Relaxed structures: PbWO4

The crystal structure of PbWO4 was changed from I41/a to Cmcm or C2/c. The composition was held, and the atoms and the lattice relaxed within each structure's symmetry.

PbWO4 (I41/a), started as I41/a, relaxed in optB88-vdW (VASP):
{"group": "I4_1/a", "origin": 2, "cell": {"a": 5.482, "c": 12.042}, "sites": [["O", "16f", 0.1446, 0.016, 0.7081], ["Pb", "4a", 0, 0.25, 0.125], ["W", "4b", 0, 0.25, 0.625]]}

PbWO4 (I41/a), started as I41/a, relaxed in MS-B86bl (VASP):
{"group": "I4_1/a", "origin": 2, "cell": {"a": 5.539, "c": 12.281}, "sites": [["O", "16f", 0.1372, 0.0163, 0.706], ["Pb", "4a", 0, 0.25, 0.125], ["W", "4b", 0, 0.25, 0.625]]}

PbWO4 (Cmcm), relaxed in PBEsol (our DFT code):
{"group": "Cmcm", "cell": {"a": 3.87, "b": 14.906, "c": 5.791}, "sites": [["O", "4a", 0, 0, 0], ["O", "4c", 0, 0.4185, 0.25], ["O", "8f", 0, 0.179, 0.5287], ["Pb", "4c", 0, 0.319, 0.75], ["W", "4c", 0, 0.0865, 0.75]]}

PbWO4 (Cmcm), relaxed in optB88-vdW (VASP):
{"group": "Cmcm", "cell": {"a": 3.91, "b": 14.878, "c": 5.818}, "sites": [["O", "4a", 0, 0, 0], ["O", "4c", 0, 0.4169, 0.25], ["O", "8f", 0, 0.1807, 0.5268], ["Pb", "4c", 0, 0.3227, 0.75], ["W", "4c", 0, 0.088, 0.75]]}

PbWO4 (Cmcm), relaxed in MS-B86bl (VASP):
{"group": "Cmcm", "cell": {"a": 3.896, "b": 15.226, "c": 5.864}, "sites": [["O", "4a", 0, 0, 0], ["O", "4c", 0, 0.4199, 0.25], ["O", "8f", 0, 0.1764, 0.5305], ["Pb", "4c", 0, 0.3156, 0.75], ["W", "4c", 0, 0.0849, 0.75]]}
